Relaxed structures: CdSnWO6

One point defect at a time was put into CdSnWO6: O vacancy (4-fold site); O vacancy (3-fold site); Cd vacancy. The perfect cell has 36 atoms. Its lattice was held, and the atoms relaxed.

CdSnWO6 (P42nm), relaxed in r2SCAN (our DFT code):
{"group": "P4_2nm", "cell": {"a": 4.84, "c": 9.52}, "sites": [["Cd", "2a", 0, 0, 0.0003], ["O", "4c", 0.1768, 0.1768, 0.5062], ["O", "4c", 0.2035, 0.2035, 0.8023], ["O", "4c", 0.2197, 0.2197, 0.1807], ["Sn", "2a", 0, 0, 0.3299], ["W", "2a", 0, 0, 0.6685]]}

CdSnWO6 (P42nm), relaxed in optPBE-vdW (VASP):
{"group": "P4_2nm", "cell": {"a": 4.908, "c": 9.668}, "sites": [["Cd", "2a", 0, 0, 0.0004], ["O", "4c", 0.1764, 0.1764, 0.5067], ["O", "4c", 0.2032, 0.2032, 0.8019], ["O", "4c", 0.2197, 0.2197, 0.1803], ["Sn", "2a", 0, 0, 0.33], ["W", "2a", 0, 0, 0.6687]]}

CdSnWO6 (P42nm), relaxed in r2SCAN+D3(BJ)-ATM (our DFT code):
{"group": "P4_2nm", "cell": {"a": 4.831, "c": 9.508}, "sites": [["Cd", "2a", 0, 0, 0.0001], ["O", "4c", 0.1771, 0.1771, 0.5062], ["O", "4c", 0.2036, 0.2036, 0.8025], ["O", "4c", 0.2196, 0.2196, 0.1805], ["Sn", "2a", 0, 0, 0.3299], ["W", "2a", 0, 0, 0.6684]]}

A neutral O vacancy (4-fold site) in CdSnWO6 (P42nm), 36-atom cell, relaxed in r2SCAN (our DFT code):
35
Lattice="-4.8402 4.8402 0 -4.8402 -4.8402 0 4.8402 0 9.5202" pbc="T T T"
Cd 0.005 0.005 0.021
O -1.602 1.527 0.024
O -3.314 3.239 0.024
O -3.169 -1.454 0.054
Cd -4.759 0.081 0.054
O -6.294 1.671 0.054
O -3.685 -3.685 1.565
W -2.304 -2.304 1.635
W -2.397 2.444 1.59
O -5.882 -1.042 1.675
O -0.975 -0.975 1.827
O -3.759 1.081 1.768
O -1.414 1.469 2.846
O -3.371 3.426 2.846
O -3.381 -1.432 2.906
O -6.272 1.46 2.906
Sn -4.837 0.004 3.135
Sn 0.225 0.225 3.177
Cd -2.425 2.416 4.739
Cd -2.966 -2.966 4.772
O -5.699 -0.859 4.802
O -3.98 0.86 4.817
O -0.767 -0.767 4.871
W -4.818 0.022 6.342
O -1.392 -3.467 6.41
O -3.467 -1.392 6.41
O 1.311 -1.381 6.467
W -0.195 -0.195 6.477
O -1.381 1.311 6.467
O 0.91 0.91 7.61
O -3.844 0.997 7.613
O -0.969 3.871 7.587
O -1.045 -1.045 7.809
Sn -2.519 -2.519 7.878
Sn -2.392 2.448 7.925

A neutral O vacancy (4-fold site) in CdSnWO6 (P42nm), 36-atom cell, relaxed in PBEsol (our DFT code):
35
Lattice="-4.8431 4.8431 0 -4.8431 -4.8431 0 4.8431 0 9.5104" pbc="T T T"
Cd 0.005 0.005 0.022
O -1.597 1.529 0.029
O -3.314 3.246 0.029
O -3.174 -1.452 0.062
Cd -4.763 0.08 0.058
O -6.295 1.669 0.062
O -3.689 -3.689 1.551
W -2.306 -2.306 1.638
W -2.399 2.444 1.59
O -5.886 -1.043 1.665
O -0.973 -0.973 1.82
O -3.763 1.08 1.761
O -1.415 1.469 2.847
O -3.374 3.428 2.847
O -3.385 -1.44 2.908
O -6.283 1.458 2.908
Sn -4.844 -0.001 3.131
Sn 0.229 0.229 3.167
Cd -2.429 2.414 4.734
Cd -2.991 -2.991 4.779
O -5.708 -0.865 4.805
O -3.981 0.862 4.812
O -0.75 -0.75 4.858
W -4.823 0.02 6.335
O -1.399 -3.47 6.39
O -3.47 -1.399 6.39
O 1.316 -1.38 6.451
W -0.184 -0.184 6.472
O -1.38 1.316 6.451
O 0.91 0.91 7.617
O -3.845 0.998 7.598
O -0.966 3.877 7.587
O -1.04 -1.04 7.804
Sn -2.517 -2.517 7.866
Sn -2.392 2.451 7.92

A neutral O vacancy (4-fold site) in CdSnWO6 (P42nm), 36-atom cell, relaxed in optPBE-vdW (VASP):
35
Lattice="-4.9084 4.9084 0 -4.9084 -4.9084 0 4.9084 0 9.6679" pbc="T T T"
Cd -4.898 -4.898 0.017
O -1.623 1.552 0.03
O -3.356 3.286 0.03
O -3.209 -1.471 0.059
Cd -4.834 0.074 0.061
O -6.379 1.7 0.059
O -3.729 -3.729 1.578
W -2.433 2.475 1.616
W -2.334 -2.334 1.66
O -5.967 -1.058 1.702
O -0.984 -0.984 1.846
O -3.813 1.096 1.788
O -3.421 -1.448 2.949
O -6.357 1.488 2.949
O -1.44 1.491 2.889
O -3.417 3.469 2.889
Sn -4.904 0.004 3.182
Sn 0.231 0.231 3.216
Cd -3.018 -3.018 4.844
Cd -2.463 2.446 4.814
O -5.78 -0.872 4.881
O -4.04 0.869 4.894
O -0.771 -0.771 4.96
W -4.89 0.019 6.438
O -1.417 -3.519 6.504
O -3.519 -1.417 6.504
O 1.328 -1.4 6.565
W -0.197 -0.197 6.59
O -1.4 1.328 6.565
O 0.918 0.918 7.737
O -3.899 1.009 7.72
O -0.981 3.928 7.702
O -1.063 -1.063 7.938
Sn -2.558 -2.558 8.001
Sn -2.424 2.484 8.052

A neutral O vacancy (4-fold site) in CdSnWO6 (P42nm), 36-atom cell, relaxed in r2SCAN+D3(BJ)-ATM (our DFT code):
35
Lattice="-4.8311 4.8311 0 -4.8311 -4.8311 0 4.8311 0 9.508" pbc="T T T"
Cd 0.005 0.005 0.022
O -1.598 1.522 0.024
O -3.309 3.233 0.024
O -3.165 -1.45 0.055
Cd -4.749 0.082 0.051
O -6.281 1.667 0.055
O -3.679 -3.679 1.566
W -2.301 -2.301 1.634
W -2.392 2.439 1.587
O -5.87 -1.039 1.67
O -0.973 -0.973 1.826
O -3.752 1.079 1.765
O -1.411 1.466 2.844
O -3.365 3.421 2.844
O -3.374 -1.429 2.908
O -6.26 1.457 2.908
Sn -4.828 0.003 3.131
Sn 0.222 0.222 3.178
Cd -2.42 2.412 4.73
Cd -2.961 -2.961 4.766
O -5.689 -0.858 4.797
O -3.971 0.86 4.81
O -0.774 -0.774 4.861
W -4.808 0.023 6.333
O -1.388 -3.458 6.399
O -3.458 -1.388 6.399
O 1.309 -1.379 6.455
W -0.195 -0.195 6.463
O -1.379 1.309 6.455
O 0.909 0.909 7.598
O -3.836 0.995 7.608
O -0.967 3.865 7.579
O -1.042 -1.042 7.801
Sn -2.514 -2.514 7.866
Sn -2.387 2.444 7.915

A neutral O vacancy (3-fold site) in CdSnWO6 (P42nm), 36-atom cell, relaxed in r2SCAN (our DFT code):
35
Lattice="-4.8402 4.8402 0 -4.8402 -4.8402 0 4.8402 0 9.5202" pbc="T T T"
O -3.393 -1.698 0.077
O -6.538 1.447 0.077
O -1.554 1.541 0.079
O -3.299 3.286 0.079
Cd -4.533 -4.533 0.174
O -1.05 -1.05 1.538
W -2.272 -2.272 1.566
W -2.485 2.356 1.634
O -5.945 -1.105 1.74
O -3.853 0.988 1.689
O -3.451 -1.555 2.828
O -6.395 1.39 2.828
O -1.524 1.383 2.891
O -3.457 3.316 2.891
Sn -4.899 -0.059 3.14
Sn 0.338 0.338 3.08
O -0.709 -0.709 4.717
Cd -2.265 -2.265 4.791
O -5.748 -0.908 4.837
O -4.044 0.796 4.79
Cd -2.488 2.352 4.766
O 0.999 0.999 4.946
W 0.024 0.024 6.332
W -4.905 -0.065 6.395
O -1.36 -3.493 6.488
O -3.493 -1.36 6.488
O 1.352 -1.364 6.48
O -1.364 1.352 6.48
O -0.993 -0.993 7.6
O -3.882 0.958 7.642
O 0.973 0.973 7.69
O -1.009 3.831 7.673
Sn -2.431 -2.431 7.926
Sn -2.453 2.387 7.884
Cd -0.078 -0.078 9.501

A neutral O vacancy (3-fold site) in CdSnWO6 (P42nm), 36-atom cell, relaxed in PBEsol (our DFT code):
35
Lattice="-4.8431 4.8431 0 -4.8431 -4.8431 0 4.8431 0 9.5104" pbc="T T T"
O -3.396 -1.694 0.08
O -6.537 1.447 0.08
O -1.552 1.537 0.086
O -3.306 3.292 0.086
Cd -4.536 -4.536 0.181
O -1.05 -1.05 1.547
W -2.277 -2.277 1.565
W -2.483 2.36 1.635
O -5.946 -1.103 1.722
O -3.854 0.989 1.685
O -3.466 -1.572 2.824
O -6.416 1.377 2.824
O -1.519 1.388 2.891
O -3.456 3.324 2.891
Sn -4.904 -0.061 3.135
Sn 0.345 0.345 3.074
O -0.713 -0.713 4.717
Cd -2.265 -2.265 4.786
O -5.755 -0.911 4.835
O -4.044 0.799 4.789
Cd -2.489 2.354 4.759
O 1.004 1.004 4.947
W 0.022 0.022 6.326
W -4.907 -0.064 6.387
O -1.357 -3.487 6.472
O -3.487 -1.357 6.472
O 1.35 -1.371 6.462
O -1.371 1.35 6.462
O -0.988 -0.988 7.601
O -3.891 0.952 7.648
O 0.974 0.974 7.681
O -1.013 3.83 7.651
Sn -2.43 -2.43 7.917
Sn -2.459 2.384 7.873
Cd -0.07 -0.07 9.491

A neutral O vacancy (3-fold site) in CdSnWO6 (P42nm), 36-atom cell, relaxed in optPBE-vdW (VASP):
35
Lattice="-4.9084 4.9084 0 -4.9084 -4.9084 0 4.9084 0 9.6679" pbc="T T T"
Cd -4.63 -4.63 0.143
O -3.439 -1.724 0.081
O -6.632 1.47 0.081
O -1.577 1.562 0.087
O -3.346 3.332 0.087
W -2.303 -2.303 1.585
O -1.062 -1.062 1.567
O -3.911 0.997 1.708
W -2.522 2.387 1.666
O -6.032 -1.123 1.761
O -3.509 -1.596 2.861
O -6.504 1.399 2.861
O -1.557 1.4 2.934
O -3.509 3.351 2.934
Sn 0.357 0.357 3.137
Sn -4.97 -0.061 3.184
O -0.715 -0.715 4.81
Cd -2.522 2.386 4.843
Cd -2.287 -2.287 4.865
O -5.827 -0.918 4.914
O -4.102 0.806 4.864
O 1.02 1.02 5.054
W 0.032 0.032 6.438
W -4.97 -0.062 6.488
O -1.377 -3.542 6.583
O -3.542 -1.377 6.583
O 1.378 -1.379 6.578
O -1.379 1.378 6.578
O -1.002 -1.002 7.721
O -3.934 0.975 7.748
O 0.987 0.987 7.823
O -1.016 3.893 7.791
Sn -2.463 -2.463 8.049
Sn -2.484 2.424 8.004
Cd -0.079 -0.079 9.649

A neutral O vacancy (3-fold site) in CdSnWO6 (P42nm), 36-atom cell, relaxed in r2SCAN+D3(BJ)-ATM (our DFT code):
35
Lattice="-4.8311 4.8311 0 -4.8311 -4.8311 0 4.8311 0 9.508" pbc="T T T"
O -3.39 -1.696 0.078
O -6.527 1.441 0.078
O -1.55 1.536 0.078
O -3.295 3.281 0.078
Cd -4.52 -4.52 0.175
O -1.048 -1.048 1.536
W -2.27 -2.27 1.565
W -2.481 2.35 1.631
O -5.934 -1.103 1.738
O -3.847 0.984 1.685
O -3.446 -1.553 2.828
O -6.384 1.385 2.828
O -1.521 1.377 2.888
O -3.454 3.31 2.888
Sn -4.89 -0.059 3.137
Sn 0.34 0.34 3.071
O -0.707 -0.707 4.707
Cd -2.259 -2.259 4.784
O -5.739 -0.908 4.832
O -4.035 0.796 4.784
Cd -2.484 2.347 4.758
O 0.999 0.999 4.937
W 0.025 0.025 6.321
W -4.897 -0.066 6.388
O -1.359 -3.487 6.478
O -3.487 -1.359 6.478
O 1.352 -1.361 6.47
O -1.361 1.352 6.47
O -0.992 -0.992 7.588
O -3.873 0.958 7.632
O 0.971 0.971 7.683
O -1.005 3.826 7.673
Sn -2.427 -2.427 7.916
Sn -2.446 2.385 7.875
Cd -0.079 -0.079 9.487

A neutral Cd vacancy in CdSnWO6 (P42nm), 36-atom cell, spin-polarized, relaxed in r2SCAN (our DFT code):
35
Lattice="-4.8402 4.8402 0 -4.8402 -4.8402 0 4.8402 0 9.5202" pbc="T T T"
O -3.285 -1.556 0.046
Cd -4.84 0 0.009
O -6.396 1.556 0.046
O -1.653 1.653 0.054
O -3.188 3.188 0.054
W -2.42 -2.42 1.567
W -2.42 2.42 1.675
O -3.738 -3.738 1.769
O -5.906 -1.066 1.757
O -1.102 -1.102 1.769
O -3.774 1.066 1.757
O -3.421 -1.419 2.864
O -6.259 1.419 2.864
O -1.431 1.431 2.911
O -3.409 3.409 2.911
Sn 0 0 3.063
Sn -4.84 0 3.188
Cd -2.42 -2.42 4.7
O -5.697 -0.857 4.846
O -0.848 -0.848 4.791
O 0.848 0.848 4.791
O -3.983 0.857 4.846
Cd -2.42 2.42 4.797
W 0 0 6.32
O -1.367 -3.473 6.43
O -3.473 -1.367 6.43
O 1.359 -1.359 6.477
W -4.84 0 6.491
O -1.359 1.359 6.477
O -0.981 -0.981 7.613
O -3.852 0.988 7.642
O 0.981 0.981 7.613
O -0.988 3.852 7.642
Sn -2.42 -2.42 7.803
Sn -2.42 2.42 7.915

A neutral Cd vacancy in CdSnWO6 (P42nm), 36-atom cell, spin-polarized, relaxed in PBEsol (our DFT code):
35
Lattice="-4.8431 4.8431 0 -4.8431 -4.8431 0 4.8431 0 9.5104" pbc="T T T"
Cd -4.843 0 0.012
O -3.29 -1.553 0.052
O -6.396 1.553 0.052
O -1.651 1.651 0.062
O -3.192 3.192 0.062
W -2.422 -2.422 1.573
O -5.907 -1.064 1.748
O -3.779 1.064 1.748
W -2.422 2.422 1.673
O -3.741 -3.741 1.762
O -1.102 -1.102 1.762
O -3.424 -1.419 2.863
O -6.262 1.419 2.863
O -1.433 1.433 2.907
O -3.41 3.41 2.907
Sn 0 0 3.059
Sn -4.843 0 3.19
Cd -2.422 -2.422 4.692
O -5.707 -0.863 4.846
O -0.851 -0.851 4.791
O -3.98 0.863 4.846
O 0.851 0.851 4.791
Cd -2.422 2.422 4.794
W 0 0 6.317
O -1.37 -3.473 6.413
O -3.473 -1.37 6.413
O 1.357 -1.357 6.469
W -4.843 0 6.466
O -1.357 1.357 6.469
O -0.982 -0.982 7.609
O -3.855 0.988 7.625
O 0.982 0.982 7.609
O -0.988 3.855 7.625
Sn -2.422 -2.422 7.797
Sn -2.422 2.422 7.908

A neutral Cd vacancy in CdSnWO6 (P42nm), 36-atom cell, spin-polarized, relaxed in r2SCAN+D3(BJ)-ATM (our DFT code):
35
Lattice="-4.8311 4.8311 0 -4.8311 -4.8311 0 4.8311 0 9.508" pbc="T T T"
O -3.281 -1.551 0.045
Cd -4.831 0 0.008
O -6.382 1.551 0.045
O -1.648 1.648 0.053
O -3.183 3.183 0.053
W -2.416 -2.416 1.564
W -2.416 2.416 1.673
O -3.733 -3.733 1.759
O -5.895 -1.063 1.754
O -1.098 -1.098 1.759
O -3.768 1.063 1.754
O -3.415 -1.417 2.862
O -6.248 1.417 2.862
O -1.429 1.429 2.912
O -3.402 3.402 2.912
Sn 0 0 3.055
Sn -4.831 0 3.184
Cd -2.416 -2.416 4.693
O -5.688 -0.856 4.842
O -0.848 -0.848 4.783
O 0.848 0.848 4.783
O -3.975 0.856 4.842
Cd -2.416 2.416 4.789
W 0 0 6.308
O -1.364 -3.467 6.421
O -3.467 -1.364 6.421
O 1.358 -1.358 6.466
W -4.831 0 6.488
O -1.358 1.358 6.466
O -0.979 -0.979 7.604
O -3.846 0.985 7.641
O 0.979 0.979 7.604
O -0.985 3.846 7.641
Sn -2.416 -2.416 7.793
Sn -2.416 2.416 7.906
